Relaxed structures: AgBiCl4

A uniaxial stress strained a sheet of AgBiCl4 along a shortest lattice vector. Positive strain is tensile. The atoms and the rest of the lattice relaxed, so that the only stress is the imposed one.

A sheet of AgBiCl4, +1% uniaxial strain along a shortest lattice vector, relaxed in PBEsol (VASP):
6
Lattice="0 -7.0037 0 4.0098 0 0 0 0 16.1868" pbc="T T F"
Cl 0 -2.511 6.498
Cl 2.005 -5.841 6.78
Bi 2.005 -3.502 8.093
Ag 0 0 8.093
Cl 2.005 -1.163 9.407
Cl 0 -4.492 9.688

A sheet of AgBiCl4, +2% uniaxial strain along a shortest lattice vector, relaxed in PBEsol (VASP):
6
Lattice="0 -6.974 0 4.0495 0 0 0 0 16.1868" pbc="T T F"
Cl 0 -2.499 6.514
Cl 2.025 -5.824 6.781
Bi 2.025 -3.487 8.093
Ag 0 0 8.093
Cl 2.025 -1.15 9.406
Cl 0 -4.475 9.673

A sheet of AgBiCl4, +4% uniaxial strain along a shortest lattice vector, relaxed in PBEsol (VASP):
6
Lattice="0 -6.9112 0 4.1289 0 0 0 0 16.1868" pbc="T T F"
Cl 0 -2.472 6.545
Cl 2.064 -5.786 6.779
Bi 2.064 -3.456 8.093
Ag 0 0 8.093
Cl 2.064 -1.125 9.408
Cl 0 -4.44 9.642

A sheet of AgBiCl4, +4% uniaxial strain along a shortest lattice vector, other dimensions held, relaxed in PBEsol (VASP):
6
Lattice="0 -7.0356 0 4.1289 0 0 0 0 16.1868" pbc="T T F"
Cl 0 -2.529 6.549
Cl 2.064 -5.875 6.818
Bi 2.064 -3.518 8.093
Ag 0 0 8.093
Cl 2.064 -1.161 9.369
Cl 0 -4.507 9.638
